Relaxed structures: AlTaO2Se2

In AlTaO2Se2, every Ta atom was replaced by V, Nb or Sb. Each began in the structure of AlTaO2Se2, and the atoms and the lattice relaxed within its symmetry.

AlVO2Se2 (Cmmm), held on the lattice of AlTaO2Se2, spin-polarized, relaxed in PBEsol (VASP):
{"group": "Cmmm", "cell": {"a": 6.382, "b": 8.613, "c": 3.346}, "sites": [["Al", "2a", 0, 0, 0], ["O", "4g", 0.1927, 0.5, 0], ["Se", "4j", 0, 0.2173, 0.5], ["V", "2c", 0, 0.5, 0.5]]}
